Trigonal LiCaLaHf3O9 from first principles

This crystal was built from LiSrLaTi3O9 (P3m1) by replacing Ti by Hf, then replacing Sr by Ca.

Quantum ESPRESSO relaxed the cell in PBE, with GBRV 1.5 ultrasoft PBE pseudopotentials, cutoffs of 45 Ry for the orbitals and 360 Ry for the density, and Gaussian smearing of 0.02 eV. That geometry also served for r2SCAN (VASP). A copy was also relaxed with the machine-learned potential MACE-MPA-0.

Computing times, on virtual CPUs of a shared server
Method | k-points | One run
PBE (Quantum ESPRESSO) | 5×5×4 | 2.4 min on 6 CPUs
r2SCAN (VASP) | 5×5×4 | not given
MACE-MPA-0 | n/a | under 1 s on 1 CPU
One run is the wall time to compute the 15-atom cell from scratch, at fixed geometry with those k-points, plus any analysis of its bands, orbitals and charges, which differs between methods.

A machine-learned potential finds that this structure, once disturbed, distorts and gains at least 69 meV per atom.

{"space_group": "P3m1 (No. 156)", "abc_angstrom": [5.794, 5.794, 7.317], "angles": [90, 90, 120], "sites": [["Li", "1b", 0.3333, 0.6667, 0.867], ["O", "3d", 0.1729, 0.3458, 0.6879], ["O", "3d", 0.3195, 0.1597, 0.0258], ["O", "3d", 0.5121, 0.0243, 0.3684], ["Hf", "1b", 0.3333, 0.6667, 0.4957], ["Hf", "1a", 0, 0, 0.8408], ["Hf", "1c", 0.6667, 0.3333, 0.1599], ["Ca", "1a", 0, 0, 0.2655], ["La", "1c", 0.6667, 0.3333, 0.6251]]}

Band gap (eV): PBE gives 3.60, r2SCAN gives 4.04
Formation energy (eV/atom): PBE gives −3.223, MACE-MPA-0 gives −3.399
Volume per atom (Å³): PBE gives 14.18, MACE-MPA-0 gives 14.08

In PBE the gap is indirect; the valence edge is mainly O p.

At 0 K, MACE-MPA-0 finds it unstable, with imaginary vibration at the zone centre (down to 180i cm⁻¹).